Crystal record: Pd8Cd5Au3Bi2 (Cm)

Pd8Cd5Au3Bi2 was derived from Pd4Au4Bi (I4/mmm) by replacing 62.5% of the Au by Cd in an ordered pattern.

The geometry is from PBEsol (420 eV cutoff) under symmetry constraints. Single-point runs followed with the hybrid HSE06. Values from the machine-learned potential MACE-MPA-0 follow a separate relaxation.

Computing times, on virtual CPUs of a shared AMD EPYC server
Method | k-points | One run
PBEsol | 8×8×6 | 7.3 min on 4 CPUs
r2SCAN | 8×8×6 | 2.6 min on 4 CPUs
HSE06 | 8×8×6 | 3.8 min on 16 CPUs
HISS | 8×8×6 | 3.8 min on 16 CPUs
MACE-MPA-0 | n/a | under 1 s on 1 CPU
One run is the wall time to compute the 18-atom cell from scratch, at fixed geometry with those k-points, plus any analysis of its bands, orbitals and charges, which differs between methods.

HSE06 tends to make a metal's bands too wide and its moments too large, so a GGA is often nearer to measurement. The density of states is a broadened average over interpolated bands, and can be 20% or more from the value at the Fermi level itself.

The crystal is monoclinic (Cm). Its primitive cell in fractional coordinates:
a, b, c = 6.669, 6.669, 7.658 Å; α, β, γ = 106.75°, 73.25°, 93.49°
Pd 0.0012 0.3388 0.8331
Pd 0.9934 0.3431 0.3385
Pd 0.9941 0.6579 0.6694
Pd 0.0007 0.6567 0.1607
Pd 0.3421 0.0059 0.6694
Pd 0.3433 0.9993 0.1607
Pd 0.6612 0.9988 0.8331
Pd 0.6569 0.0066 0.3385
Au 0.3423 0.6577 0.8275
Au 0.3351 0.6649 0.3343
Au 0.6631 0.3369 0.1664
Cd 0.6701 0.3299 0.667
Cd 0.6653 0.6722 0.007
Cd 0.6663 0.6731 0.4964
Cd 0.3278 0.3347 0.007
Cd 0.3269 0.3337 0.4964
Bi 0.9999 0.0001 0.0012
Bi 0.0101 0.9899 0.4937

Property | PBEsol | HSE06 | MACE-MPA-0
Formation energy (eV/atom) | −0.234 | n/a | −0.249
Volume per atom (Å³) | 17.35 | n/a | 18.46
Bulk modulus (GPa) | n/a | n/a | 97
Density of states within 0.4 eV of E_F (states/eV per atom) | 0.41 | 0.31 | n/a

It has no band gap in PBEsol. It has none in HSE06 or HISS either.

At 0 K, MACE-MPA-0 finds no imaginary vibration in a supercell of 72 atoms. Its PBEsol energy of mixing from Pd4Au4Bi and Pd4Cd4Bi in the I4/mmm structure is −33 meV/atom.